Monoclinic Sr8PtAu from first principles

Sr8PtAu was derived from Ba4Pt (P2/m) by replacing Ba by Sr, then replacing 50% of the Pt by Au in an ordered pattern.

The geometry is from r2SCAN (our DFT code, 500 eV cutoff) under symmetry constraints. Values from the hybrid HSE06 (our DFT code) and PBEsol (our DFT code) follow a separate relaxation.

Computing times, on virtual CPUs of a shared Intel Xeon server
Method | k-points | One run
r2SCAN (our DFT code) | 5×5×5 | 2.3 min on 2 CPUs
PBEsol (our DFT code) | 5×5×5 | 2.5 min on 1 CPU
r2SCAN+SOC (our DFT code) | 5×5×5 | 3.1 min on 6 CPUs
MS-B86bl (VASP) | 5×5×5 | not given
HSE06 (our DFT code) | 5×5×5 | 3.6 min on 12 CPUs
One run is the wall time to compute the 10-atom cell from scratch, at fixed geometry with those k-points, plus any analysis of its bands, orbitals and charges, which differs between methods.

HSE06 tends to make a metal's bands too wide and its moments too large, so a GGA is often nearer to measurement. The density of states is a broadened average over interpolated bands, and can be 20% or more from the value at the Fermi level itself.

Formation energy (eV/atom): r2SCAN gives −0.403, HSE06 gives −0.373, PBEsol gives −0.349
Volume per atom (Å³): r2SCAN gives 47.53, HSE06 gives 48.26, PBEsol gives 44.75
Bulk modulus (GPa): PBEsol gives 15
Density of states within 0.4 eV of E_F (states/eV per atom): r2SCAN gives 0.88, HSE06 gives 0.78, PBEsol gives 0.91
Shear modulus (GPa): PBEsol gives 7
Debye temperature from elasticity (K): PBEsol gives 122

It has no band gap in r2SCAN, and the states at the Fermi level are mainly Sr d and Sr p. It has none in HSE06 either.

At 0 K, r2SCAN finds no imaginary vibration at the zone centre.

The crystal is monoclinic (C2/m). Its primitive cell in extended XYZ format, in Å:
10
Lattice="-7.1591 -4.5031 0.0118 7.1591 -4.5031 -0.0118 -0.0628 4.5031 7.3715" pbc="T T T"
Sr 1.775 0 5.034
Sr 1.817 -4.503 4.974
Sr -1.838 -4.503 2.338
Sr -1.88 0 2.397
Sr 1.64 -6.682 1.254
Sr 1.64 -2.324 1.254
Sr -1.703 -2.179 6.117
Sr -1.703 2.179 6.117
Au 0 0 0
Pt 0 -4.503 0